LaRu2Si2B (P4/mmm)

This crystal was built from LaRu2Al2B (P4/mmm) by replacing Al by Si.

Our DFT code relaxed the cell in r2SCAN, with our DFT code's soft PAW datasets, plane waves to 500 eV, Gaussian smearing of 0.1 eV. A copy was also relaxed with the hybrid HSE06 (our DFT code).

Computing times, on virtual CPUs of a shared AMD EPYC server
Method | k-points | One run
r2SCAN (our DFT code) | 9×9×7 | 35 s on 1 CPU
SCAN (VASP) | 9×9×7 | not given
HISS (our DFT code) | 7×7×6 | 54 s on 2 CPUs
HSE06 (our DFT code) | 7×7×6 | 63 s on 2 CPUs
PBEsol+DMFT (w2dynamics) | 12×12×8 | not given
One run is the wall time to compute the 6-atom cell from scratch, at fixed geometry with those k-points, plus any analysis of its bands, orbitals and charges, which differs between methods. DMFT's k-points and times are for primitive cells, which can have fewer atoms, and one run covers its bands and all the iterations of its loop.

The plasma energy is the unscreened one, from the bands' slopes on the Fermi surface, which was sampled on a fine grid of its own, and not on the k-mesh. It is not the plasmon's energy, which is shifted by transitions between bands. Among metals that have been measured, Drude fits to optical data mostly come within 10% of such values for simple and noble metals. They are up to about 40% lower for transition metals and their compounds, and lower still for strongly correlated ones. The mean over directions is a root mean square. The resistivity is only the part that phonons cause in a perfect, ordered crystal, by the Boltzmann equation with harmonic phonons and no thermal expansion. In tests, half of 74 compounds measured 1.1 to 2 times r2SCAN's value, or 1.2 to 2.1 times PBEsol's, in part from their defects. A quarter measured more, carbides often several times as much, and a few about a third less than was computed. The mean over directions is the inverse of the mean conductivity, and is near a polycrystal's value. HSE06 tends to make a metal's bands too wide and its moments too large, so a GGA is often nearer to measurement.

The crystal is tetragonal (P4/mmm). Its primitive cell in extended XYZ format, in Å:
6
Lattice="4.1447 0 0 0 4.1447 0 0 0 5.4565" pbc="T T T"
B 0 0 2.728
Si 2.072 2.072 1.246
Si 2.072 2.072 4.21
Ru 0 2.072 2.728
Ru 2.072 0 2.728
La 0 0 0

Method | Formation energy (eV/atom) | Volume per atom (Å³) | Resistivity from phonons at 300 K (mean over directions), in μΩ cm | Drude plasma energy (mean over directions), in eV
r2SCAN | −0.697 | 15.62 | 28.5 | 4.06
HSE06 | −0.802 | 15.38 | n/a | n/a

It has no band gap in r2SCAN. It has none in HISS or HSE06 either. Dynamical mean-field theory (PBEsol+DMFT in w2dynamics; U = 4.7 eV and J = 0.62 eV on Ru d; no 4f states) describes the paramagnet at 600 K. Such results depend on U and J. The paramagnet is a Fermi liquid. It has a mass enhancement of 1.1 and no large unscreened d moment.

At 0 K, r2SCAN finds no imaginary vibration in a supercell of 108 atoms.